Crystal record: LaTi2Ge4 (I4/mmm)

LaTi2Ge4 was built from LaTi2Ga4 (I4/mmm) by replacing Ga by Ge.

r2SCAN: meta-GGA DFT (our DFT code), gave the structure
PBEsol: plane-wave DFT (our DFT code), relaxed for itself

Computing times, on virtual CPUs of a shared Intel Xeon server
Method | k-points | One run
r2SCAN (our DFT code) | 9×9×9 | 1.7 min on 1 CPU
PBEsol (our DFT code) | 9×9×9 | 76 s on 1 CPU
SCAN (GPAW) | 9×9×9 | not given
HSE06 (our DFT code) | 7×7×7 | 58 s on 6 CPUs
HISS (our DFT code) | 7×7×7 | 64 s on 6 CPUs
One run is the wall time to compute the 7-atom cell from scratch, at fixed geometry with those k-points, plus any analysis of its bands, orbitals and charges, which differs between methods.

The resistivity is only the part that phonons cause in a perfect, ordered crystal, by the Boltzmann equation with harmonic phonons and no thermal expansion. In tests, half of 74 compounds measured 1.1 to 2 times r2SCAN's value, or 1.2 to 2.1 times PBEsol's, in part from their defects. A quarter measured more, carbides often several times as much, and a few about a third less than was computed. The mean over directions is the inverse of the mean conductivity, and is near a polycrystal's value.

data_LaTi2Ge4
_symmetry_space_group_name_H-M 'I4/mmm'
_symmetry_Int_Tables_number 139
_cell_length_a 6.791
_cell_length_b 6.791
_cell_length_c 5.663
_cell_angle_alpha 90
_cell_angle_beta 90
_cell_angle_gamma 90
loop_
_atom_site_label
_atom_site_fract_x
_atom_site_fract_y
_atom_site_fract_z
Ti1 0 0.5 0.25
Ge1 0.3076 0.3076 0
La1 0 0 0

At 0 K, r2SCAN finds no imaginary vibration in a supercell of 56 atoms, though the machine-learned potential PET-OMat-S finds almost no stiffness against one strain.

Method | Formation energy (eV/atom) | Volume per atom (Å³) | Resistivity from phonons at 300 K (mean over directions), in μΩ cm | Bulk modulus (GPa)
r2SCAN | −0.493 | 18.66 | 56.6 | n/a
PBEsol | −0.564 | 18.12 | 47.4 | 104

It has no band gap in r2SCAN, and the states at the Fermi level are mainly Ti d and Ge p. It has none in HSE06 or HISS either.